Relaxed structures: BiSbTe3

A second layer was laid on a sheet of BiSbTe3, in different stackings. The atoms and the in-plane lattice relaxed, and the threefold axis kept the layers from sliding.

A sheet of BiSbTe3, two layers, parallel, Te over a deeper Te, relaxed in PBE+D3(BJ) (GPAW):
10
Lattice="4.3004 0 0 -2.1502 3.7243 0 0 0 30.8546" pbc="T T F"
Te 0 2.483 6.66
Bi 0 0 8.424
Te 2.15 1.241 10.497
Sb 0 2.483 12.432
Te 0 0 14.126
Te 2.15 1.241 16.725
Bi 0 2.483 18.511
Te 0 0 20.568
Sb 2.15 1.241 22.517
Te 0 2.483 24.192
